Crystal record: Hg2Mg3SSe4 (R3m)

This crystal was derived from Hg2Zn3SSe4 (R3m; itself made from Zn5SSe4 by substitution) by replacing Zn by Mg.

How was it computed?
We optimised the atoms and lattice with plane-wave HSE06 in VASP, keeping the symmetry. For comparison we relaxed it with r2SCAN (VASP) and the machine-learned potential PET-MAD-S 1.6.

Computing times, on virtual CPUs of a shared Intel Xeon server
Method | k-points | One run
HSE06 (VASP) | 3×3×3 | 6 min on 4 CPUs
r2SCAN (VASP) | 7×7×7 | 4.5 min on 4 CPUs
SCAN+rVV10 (VASP) | 7×7×7 | 9 min on 2 CPUs
PET-MAD-S 1.6 | n/a | under 1 s on 1 CPU
One run is the wall time to compute the 10-atom cell from scratch, at fixed geometry with those k-points, plus any analysis of its bands, orbitals and charges, which differs between methods. Semilocal runs correct the energies, forces and stresses of HSE06 (VASP) for a coarse k-mesh, and a single run's time leaves them out.

Spin-orbit coupling is left out of the properties listed below, though the crystal holds Hg. The formation energy's elemental references include the S8 molecule. The HSE06 k-mesh is coarse, which can put its gap about 0.1 eV off.

Where are the atoms?
{"space_group": "R3m (No. 160, hexagonal axes)", "abc_angstrom": [4.241, 4.241, 51.66], "angles": [90, 90, 120], "sites": [["S", "3a", 0, 0, 0.0474], ["Mg", "3a", 0, 0, 0], ["Mg", "3a", 0, 0, 0.2014], ["Mg", "3a", 0, 0, 0.6008], ["Se", "3a", 0, 0, 0.4482], ["Se", "3a", 0, 0, 0.8525], ["Se", "3a", 0, 0, 0.2513], ["Se", "3a", 0, 0, 0.6507], ["Hg", "3a", 0, 0, 0.3966], ["Hg", "3a", 0, 0, 0.801]]}

What does the calculation predict?
Method | Band gap (eV) | Formation energy (eV/atom) | Volume per atom (Å³) | Bulk modulus (GPa)
HSE06 | 1.06 | −0.961 | 26.83 | n/a
r2SCAN | 0.53 | −0.973 | 26.82 | n/a
PET-MAD-S 1.6 | n/a | −0.986 | 27.00 | 48

In HSE06 the gap is direct; the valence edge is mainly Se p. PBEsol in the program VASP disagrees on the band gap, giving 0.14 eV.

What is known of its stability?
At 0 K, PET-MAD-S 1.6 finds no imaginary vibration in a supercell of 40 atoms.